Relaxed structures: AgCl

The outermost plane of Ag on both faces of a (001) film of AgCl was replaced by Li, Na or K. The film has 8 atoms in its cell. They relaxed, at the in-plane lattice that an earlier step gave it.

A (001) film of AgCl, about 11 Å thick, with Li for the outermost Ag, relaxed in PBEsol (VASP):
8
Lattice="3.8499 0 0 0 3.8499 0 0 0 21.349" pbc="T T F"
Cl 0 0 6.622
Li 1.925 1.925 6.919
Ag 0 0 9.242
Cl 1.925 1.925 9.353
Cl 0 0 11.996
Ag 1.925 1.925 12.107
Li 0 0 14.43
Cl 1.925 1.925 14.727

A (001) film of AgCl, about 11 Å thick, with K for the outermost Ag, relaxed in PBEsol (VASP) (doubtful):
8
Lattice="3.8499 0 0 0 3.8499 0 0 0 21.349" pbc="T T F"
K 1.925 1.925 6.27
Cl 0 0 6.493
Ag 0 0 9.251
Cl 1.925 1.925 9.355
Cl 0 0 11.994
Ag 1.925 1.925 12.098
Cl 1.925 1.925 14.856
K 0 0 15.079
